Relaxed structures: CaPtPdIn

In CaPtPdIn, one Ca atom in 8 was replaced by Cd or Hf. All runs used one cell of 32 atoms, in which the atoms and the lattice relaxed.

CaPtPdIn (F-43m), relaxed in HSE06:
{"group": "F-43m", "cell": {"a": 6.738}, "sites": [["Ca", "4a", 0, 0, 0], ["In", "4b", 0, 0, 0.5], ["Pd", "4d", 0.25, 0.25, 0.75], ["Pt", "4c", 0.25, 0.25, 0.25]]}

Cd substituting for Ca in CaPtPdIn (F-43m), 1 in 8, relaxed in r2SCAN:
{"group": "F-43m", "cell": {"a": 13.382}, "sites": [["Ca", "4b", 0, 0, 0.5], ["Ca", "24g", 0, 0.25, 0.25], ["Cd", "4a", 0, 0, 0], ["In", "4c", 0.25, 0.25, 0.25], ["In", "4d", 0.25, 0.25, 0.75], ["In", "24f", 0, 0, 0.2515], ["Pd", "16e", 0.1191, 0.1191, 0.1191], ["Pd", "16e", 0.1249, 0.1249, 0.6249], ["Pt", "16e", 0.1207, 0.1207, 0.8793], ["Pt", "16e", 0.1247, 0.1247, 0.3753]]}

Cd substituting for Ca in CaPtPdIn (F-43m), 1 in 8, relaxed in PBEsol:
{"group": "F-43m", "cell": {"a": 13.274}, "sites": [["Ca", "4b", 0, 0, 0.5], ["Ca", "24g", 0, 0.25, 0.25], ["Cd", "4a", 0, 0, 0], ["In", "4c", 0.25, 0.25, 0.25], ["In", "4d", 0.25, 0.25, 0.75], ["In", "24f", 0, 0, 0.2517], ["Pd", "16e", 0.1194, 0.1194, 0.1194], ["Pd", "16e", 0.125, 0.125, 0.625], ["Pt", "16e", 0.1207, 0.1207, 0.8793], ["Pt", "16e", 0.1248, 0.1248, 0.3752]]}

Cd substituting for Ca in CaPtPdIn (F-43m), 1 in 8, relaxed in r2SCAN+SOC:
{"group": "F-43m", "cell": {"a": 13.374}, "sites": [["Ca", "4b", 0, 0, 0.5], ["Ca", "24g", 0, 0.25, 0.75], ["Cd", "4a", 0, 0, 0], ["In", "4c", 0.25, 0.25, 0.25], ["In", "4d", 0.25, 0.25, 0.75], ["In", "24f", 0, 0, 0.2516], ["Pd", "16e", 0.119, 0.119, 0.119], ["Pd", "16e", 0.1249, 0.1249, 0.6249], ["Pt", "16e", 0.1205, 0.1205, 0.8795], ["Pt", "16e", 0.1248, 0.1248, 0.3752]]}

Cd substituting for Ca in CaPtPdIn (F-43m), 1 in 8, relaxed in HSE06:
{"group": "F-43m", "cell": {"a": 13.42}, "sites": [["Ca", "4b", 0, 0, 0.5], ["Ca", "24g", 0.0001, 0.25, 0.75], ["Cd", "4a", 0, 0, 0], ["In", "4c", 0.25, 0.25, 0.25], ["In", "4d", 0.25, 0.25, 0.75], ["In", "24f", 0, 0, 0.2511], ["Pd", "16e", 0.1196, 0.1196, 0.1196], ["Pd", "16e", 0.1247, 0.1247, 0.6247], ["Pt", "16e", 0.1206, 0.1206, 0.8794], ["Pt", "16e", 0.1245, 0.1245, 0.3755]]}

Hf substituting for Ca in CaPtPdIn (F-43m), 1 in 8, relaxed in r2SCAN:
{"group": "F-43m", "cell": {"a": 13.422}, "sites": [["Ca", "4b", 0, 0, 0.5], ["Ca", "24g", 0.0006, 0.25, 0.75], ["Hf", "4a", 0, 0, 0], ["In", "4c", 0.25, 0.25, 0.25], ["In", "4d", 0.25, 0.25, 0.75], ["In", "24f", 0, 0, 0.253], ["Pd", "16e", 0.1195, 0.1195, 0.1195], ["Pd", "16e", 0.1265, 0.1265, 0.6265], ["Pt", "16e", 0.1158, 0.1158, 0.8842], ["Pt", "16e", 0.1257, 0.1257, 0.3743]]}

Hf substituting for Ca in CaPtPdIn (F-43m), 1 in 8, relaxed in PBEsol:
{"group": "F-43m", "cell": {"a": 13.31}, "sites": [["Ca", "4b", 0, 0, 0.5], ["Ca", "24g", 0.0005, 0.25, 0.75], ["Hf", "4a", 0, 0, 0], ["In", "4c", 0.25, 0.25, 0.25], ["In", "4d", 0.25, 0.25, 0.75], ["In", "24f", 0, 0, 0.2531], ["Pd", "16e", 0.1197, 0.1197, 0.1197], ["Pd", "16e", 0.1262, 0.1262, 0.6262], ["Pt", "16e", 0.1169, 0.1169, 0.8831], ["Pt", "16e", 0.1257, 0.1257, 0.3743]]}

Hf substituting for Ca in CaPtPdIn (F-43m), 1 in 8, relaxed in r2SCAN+SOC:
{"group": "F-43m", "cell": {"a": 13.411}, "sites": [["Ca", "4b", 0, 0, 0.5], ["Ca", "24g", 0.0007, 0.25, 0.75], ["Hf", "4a", 0, 0, 0], ["In", "4c", 0.25, 0.25, 0.25], ["In", "4d", 0.25, 0.25, 0.75], ["In", "24f", 0, 0, 0.253], ["Pd", "16e", 0.1195, 0.1195, 0.1195], ["Pd", "16e", 0.1263, 0.1263, 0.6263], ["Pt", "16e", 0.1159, 0.1159, 0.8841], ["Pt", "16e", 0.1257, 0.1257, 0.3743]]}

Hf substituting for Ca in CaPtPdIn (F-43m), 1 in 8, relaxed in HSE06:
{"group": "F-43m", "cell": {"a": 13.464}, "sites": [["Ca", "4b", 0, 0, 0.5], ["Ca", "24g", 0.0004, 0.25, 0.75], ["Hf", "4a", 0, 0, 0], ["In", "4c", 0.25, 0.25, 0.25], ["In", "4d", 0.25, 0.25, 0.75], ["In", "24f", 0, 0, 0.2525], ["Pd", "16e", 0.1192, 0.1192, 0.1192], ["Pd", "16e", 0.1264, 0.1264, 0.6264], ["Pt", "16e", 0.1157, 0.1157, 0.8843], ["Pt", "16e", 0.1255, 0.1255, 0.3745]]}
